Relaxed structures: In5NAs4

In In5NAs4, one In atom in 20 (next to 4 As) was replaced by Cd, Hg or Pb. All runs used one cell of 40 atoms, in which the atoms and the lattice relaxed.

In5NAs4 (I-4), relaxed in r2SCAN (our DFT code):
{"group": "I-4", "cell": {"a": 9.268, "c": 5.891}, "sites": [["As", "8g", 0.1022, 0.7101, 0.4984], ["In", "2d", 0, 0.5, 0.75], ["In", "8g", 0.0871, 0.1765, 0.2102], ["N", "2a", 0, 0, 0]]}

In5NAs4 (I-4), relaxed in PBEsol (our DFT code):
{"group": "I-4", "cell": {"a": 9.228, "c": 5.873}, "sites": [["As", "8g", 0.1021, 0.7105, 0.4981], ["In", "2d", 0, 0.5, 0.75], ["In", "8g", 0.0871, 0.1764, 0.2095], ["N", "2a", 0, 0, 0]]}

In5NAs4 (I-4), relaxed in vdW-DF2 (VASP):
{"group": "I-4", "cell": {"a": 9.658, "c": 6.139}, "sites": [["As", "8g", 0.1022, 0.7098, 0.4986], ["In", "2d", 0, 0.5, 0.75], ["In", "8g", 0.0873, 0.1757, 0.21], ["N", "2a", 0, 0, 0]]}

In5NAs4 (I-4), relaxed in r2SCAN+rVV10+SOC (our DFT code):
{"group": "I-4", "cell": {"a": 9.227, "c": 5.865}, "sites": [["As", "8g", 0.1021, 0.7103, 0.4982], ["In", "2d", 0, 0.5, 0.75], ["In", "8g", 0.0871, 0.1766, 0.2098], ["N", "2a", 0, 0, 0]]}

In5NAs4 (I-4), relaxed in HSE06 (our DFT code):
{"group": "I-4", "cell": {"a": 9.254, "c": 5.868}, "sites": [["As", "8g", 0.1022, 0.71, 0.4983], ["In", "2d", 0, 0.5, 0.75], ["In", "8g", 0.0873, 0.1764, 0.2101], ["N", "2a", 0, 0, 0]]}

Cd substituting for In (next to 4 As) in In5NAs4 (I-4), 1 in 20, relaxed in r2SCAN (our DFT code):
{"group": "I-4", "cell": {"a": 13.095, "c": 11.793}, "sites": [["As", "8g", 0.0533, 0.8432, 0.3747], ["As", "8g", 0.0536, 0.8436, 0.8741], ["As", "8g", 0.0538, 0.3435, 0.6243], ["As", "8g", 0.0547, 0.345, 0.1229], ["Cd", "2c", 0, 0.5, 0.25], ["In", "2a", 0, 0, 0], ["In", "2b", 0, 0, 0.5], ["In", "2d", 0, 0.5, 0.75], ["In", "8g", 0.1172, 0.7045, 0.0205], ["In", "8g", 0.1176, 0.2069, 0.2683], ["In", "8g", 0.1189, 0.2044, 0.7692], ["In", "8g", 0.1197, 0.705, 0.5209], ["N", "8g", 0.2488, 0.749, 0.126]]}

Cd substituting for In (next to 4 As) in In5NAs4 (I-4), 1 in 20, relaxed in PBEsol (our DFT code):
{"group": "I-4", "cell": {"a": 13.035, "c": 11.755}, "sites": [["As", "8g", 0.0535, 0.8429, 0.3746], ["As", "8g", 0.0539, 0.8434, 0.874], ["As", "8g", 0.054, 0.3433, 0.6241], ["As", "8g", 0.0548, 0.3457, 0.1233], ["Cd", "2c", 0, 0.5, 0.25], ["In", "2a", 0, 0, 0], ["In", "2b", 0, 0, 0.5], ["In", "2d", 0, 0.5, 0.75], ["In", "8g", 0.1171, 0.7045, 0.0209], ["In", "8g", 0.1177, 0.2071, 0.2683], ["In", "8g", 0.1189, 0.2044, 0.7695], ["In", "8g", 0.1198, 0.7051, 0.5213], ["N", "8g", 0.2487, 0.7489, 0.126]]}

Cd substituting for In (next to 4 As) in In5NAs4 (I-4), 1 in 20, relaxed in vdW-DF2 (VASP):
{"group": "I-4", "cell": {"a": 13.647, "c": 12.294}, "sites": [["As", "8g", 0.0533, 0.8432, 0.3749], ["As", "8g", 0.0534, 0.8437, 0.8742], ["As", "8g", 0.0537, 0.3437, 0.6243], ["As", "8g", 0.0547, 0.3452, 0.1232], ["Cd", "2c", 0, 0.5, 0.25], ["In", "2a", 0, 0, 0], ["In", "2b", 0, 0, 0.5], ["In", "2d", 0, 0.5, 0.75], ["In", "8g", 0.1173, 0.7049, 0.0209], ["In", "8g", 0.118, 0.2071, 0.2684], ["In", "8g", 0.1191, 0.2048, 0.7692], ["In", "8g", 0.1201, 0.7054, 0.5211], ["N", "8g", 0.2487, 0.749, 0.1261]]}

Cd substituting for In (next to 4 As) in In5NAs4 (I-4), 1 in 20, relaxed in HSE06 (our DFT code):
{"group": "I-4", "cell": {"a": 13.051, "c": 11.81}, "sites": [["As", "8g", 0.0535, 0.8429, 0.3751], ["As", "8g", 0.0539, 0.3435, 0.624], ["As", "8g", 0.054, 0.8443, 0.8732], ["As", "8g", 0.0551, 0.3453, 0.1225], ["Cd", "2c", 0, 0.5, 0.25], ["In", "2a", 0, 0, 0], ["In", "2b", 0, 0, 0.5], ["In", "2d", 0, 0.5, 0.75], ["In", "8g", 0.1163, 0.7054, 0.0204], ["In", "8g", 0.1175, 0.2078, 0.2684], ["In", "8g", 0.1188, 0.2045, 0.7692], ["In", "8g", 0.1204, 0.705, 0.5213], ["N", "8g", 0.2483, 0.7491, 0.1261]]}

Hg substituting for In (next to 4 As) in In5NAs4 (I-4), 1 in 20, relaxed in r2SCAN (our DFT code):
{"group": "I-4", "cell": {"a": 13.095, "c": 11.796}, "sites": [["As", "8g", 0.0533, 0.8432, 0.3746], ["As", "8g", 0.0537, 0.3434, 0.6245], ["As", "8g", 0.0538, 0.8437, 0.8743], ["As", "8g", 0.0543, 0.3447, 0.1229], ["Hg", "2c", 0, 0.5, 0.25], ["In", "2a", 0, 0, 0], ["In", "2b", 0, 0, 0.5], ["In", "2d", 0, 0.5, 0.75], ["In", "8g", 0.1176, 0.7044, 0.0202], ["In", "8g", 0.1177, 0.2068, 0.2687], ["In", "8g", 0.1187, 0.2043, 0.7694], ["In", "8g", 0.1194, 0.7051, 0.5209], ["N", "8g", 0.2489, 0.749, 0.1259]]}

Hg substituting for In (next to 4 As) in In5NAs4 (I-4), 1 in 20, relaxed in PBEsol (our DFT code):
{"group": "I-4", "cell": {"a": 13.037, "c": 11.759}, "sites": [["As", "8g", 0.0535, 0.843, 0.3745], ["As", "8g", 0.0539, 0.3432, 0.6243], ["As", "8g", 0.054, 0.8434, 0.8743], ["As", "8g", 0.0545, 0.3453, 0.1233], ["Hg", "2c", 0, 0.5, 0.25], ["In", "2a", 0, 0, 0], ["In", "2b", 0, 0, 0.5], ["In", "2d", 0, 0.5, 0.75], ["In", "8g", 0.1176, 0.7044, 0.0206], ["In", "8g", 0.1177, 0.2069, 0.2687], ["In", "8g", 0.1188, 0.2043, 0.7697], ["In", "8g", 0.1196, 0.7051, 0.5212], ["N", "8g", 0.2488, 0.749, 0.126]]}

Hg substituting for In (next to 4 As) in In5NAs4 (I-4), 1 in 20, relaxed in vdW-DF2 (VASP):
{"group": "I-4", "cell": {"a": 13.653, "c": 12.304}, "sites": [["As", "8g", 0.0533, 0.8432, 0.375], ["As", "8g", 0.0534, 0.8437, 0.8744], ["As", "8g", 0.0537, 0.3436, 0.6246], ["As", "8g", 0.0548, 0.3438, 0.1222], ["Hg", "2c", 0, 0.5, 0.25], ["In", "2a", 0, 0, 0], ["In", "2b", 0, 0, 0.5], ["In", "2d", 0, 0.5, 0.75], ["In", "8g", 0.1179, 0.2069, 0.2688], ["In", "8g", 0.118, 0.7048, 0.0204], ["In", "8g", 0.1192, 0.2046, 0.7693], ["In", "8g", 0.1199, 0.7057, 0.5214], ["N", "8g", 0.2487, 0.7488, 0.1262]]}

Hg substituting for In (next to 4 As) in In5NAs4 (I-4), 1 in 20, relaxed in HSE06 (our DFT code):
{"group": "I-4", "cell": {"a": 13.047, "c": 11.806}, "sites": [["As", "8g", 0.0535, 0.8429, 0.3751], ["As", "8g", 0.054, 0.3435, 0.6242], ["As", "8g", 0.0542, 0.8445, 0.8733], ["As", "8g", 0.0547, 0.3452, 0.1225], ["Hg", "2c", 0, 0.5, 0.25], ["In", "2a", 0, 0, 0], ["In", "2b", 0, 0, 0.5], ["In", "2d", 0, 0.5, 0.75], ["In", "8g", 0.1166, 0.7054, 0.0201], ["In", "8g", 0.1174, 0.2079, 0.2686], ["In", "8g", 0.1186, 0.2044, 0.7693], ["In", "8g", 0.12, 0.705, 0.5213], ["N", "8g", 0.2484, 0.7492, 0.1261]]}

Pb substituting for In (next to 4 As) in In5NAs4 (I-4), 1 in 20, relaxed in r2SCAN (our DFT code):
{"group": "I-4", "cell": {"a": 13.153, "c": 11.808}, "sites": [["As", "8g", 0.0531, 0.8441, 0.8739], ["As", "8g", 0.054, 0.344, 0.6247], ["As", "8g", 0.0543, 0.844, 0.3744], ["As", "8g", 0.0549, 0.3371, 0.1187], ["In", "2a", 0, 0, 0], ["In", "2b", 0, 0, 0.5], ["In", "2d", 0, 0.5, 0.75], ["In", "8g", 0.1174, 0.7069, 0.5215], ["In", "8g", 0.1178, 0.2035, 0.2708], ["In", "8g", 0.1188, 0.2056, 0.7702], ["In", "8g", 0.1206, 0.7062, 0.0178], ["N", "8g", 0.2491, 0.2497, 0.3744], ["Pb", "2c", 0, 0.5, 0.25]]}

Pb substituting for In (next to 4 As) in In5NAs4 (I-4), 1 in 20, relaxed in PBEsol (our DFT code):
{"group": "I-4", "cell": {"a": 13.096, "c": 11.772}, "sites": [["As", "8g", 0.0535, 0.844, 0.8741], ["As", "8g", 0.0541, 0.3439, 0.6246], ["As", "8g", 0.0547, 0.8441, 0.3741], ["As", "8g", 0.0548, 0.3369, 0.1189], ["In", "2a", 0, 0, 0], ["In", "2b", 0, 0, 0.5], ["In", "2d", 0, 0.5, 0.75], ["In", "8g", 0.1173, 0.7069, 0.5213], ["In", "8g", 0.1179, 0.2035, 0.2715], ["In", "8g", 0.1187, 0.2058, 0.7708], ["In", "8g", 0.121, 0.706, 0.0181], ["N", "8g", 0.2493, 0.2494, 0.3746], ["Pb", "2c", 0, 0.5, 0.25]]}

Pb substituting for In (next to 4 As) in In5NAs4 (I-4), 1 in 20, relaxed in vdW-DF2 (VASP):
{"group": "I-4", "cell": {"a": 13.713, "c": 12.314}, "sites": [["As", "8g", 0.0533, 0.8442, 0.8745], ["As", "8g", 0.0537, 0.3442, 0.625], ["As", "8g", 0.0541, 0.8446, 0.374], ["As", "8g", 0.0544, 0.3374, 0.1196], ["In", "2a", 0, 0, 0], ["In", "2b", 0, 0, 0.5], ["In", "2d", 0, 0.5, 0.75], ["In", "8g", 0.1172, 0.7073, 0.5208], ["In", "8g", 0.1185, 0.2038, 0.2716], ["In", "8g", 0.1189, 0.2062, 0.7707], ["In", "8g", 0.1214, 0.7062, 0.018], ["N", "8g", 0.2492, 0.7504, 0.6249], ["Pb", "2c", 0, 0.5, 0.25]]}

Pb substituting for In (next to 4 As) in In5NAs4 (I-4), 1 in 20, relaxed in r2SCAN+rVV10+SOC (our DFT code):
{"group": "I-4", "cell": {"a": 13.092, "c": 11.756}, "sites": [["As", "8g", 0.0533, 0.8441, 0.8739], ["As", "8g", 0.0541, 0.344, 0.6246], ["As", "8g", 0.0545, 0.844, 0.3742], ["As", "8g", 0.0548, 0.3373, 0.1189], ["In", "2a", 0, 0, 0], ["In", "2b", 0, 0, 0.5], ["In", "2d", 0, 0.5, 0.75], ["In", "8g", 0.1172, 0.7068, 0.5215], ["In", "8g", 0.1177, 0.2035, 0.2711], ["In", "8g", 0.1187, 0.2056, 0.7705], ["In", "8g", 0.1207, 0.706, 0.0181], ["N", "8g", 0.2492, 0.2495, 0.3745], ["Pb", "2c", 0, 0.5, 0.25]]}

Pb substituting for In (next to 4 As) in In5NAs4 (I-4), 1 in 20, relaxed in HSE06 (our DFT code):
{"group": "I-4", "cell": {"a": 13.14, "c": 11.804}, "sites": [["As", "8g", 0.053, 0.8441, 0.8739], ["As", "8g", 0.0539, 0.3439, 0.6249], ["As", "8g", 0.0544, 0.8439, 0.3744], ["As", "8g", 0.0548, 0.3379, 0.1192], ["In", "2a", 0, 0, 0], ["In", "2b", 0, 0, 0.5], ["In", "2d", 0, 0.5, 0.75], ["In", "8g", 0.1177, 0.707, 0.5218], ["In", "8g", 0.1179, 0.2037, 0.2708], ["In", "8g", 0.1191, 0.2056, 0.7704], ["In", "8g", 0.1207, 0.7062, 0.0179], ["N", "8g", 0.2489, 0.2498, 0.3744], ["Pb", "2c", 0, 0.5, 0.25]]}
